Relaxed structures: LaNi5

In LaNi5, a fraction x of the Ni atoms was replaced by Pt. Every composition used one cell of 6 atoms with 5 of these sites, and the atoms and the lattice relaxed.

LaNi4Pt (Cmmm), spin-polarized, relaxed in PBE (GPAW):
{"group": "Cmmm", "cell": {"a": 4.953, "b": 9.127, "c": 4.048}, "sites": [["La", "2a", 0, 0, 0], ["Ni", "4f", 0.25, 0.25, 0.5], ["Ni", "4i", 0, 0.3175, 0], ["Pt", "2c", 0, 0.5, 0.5]]}
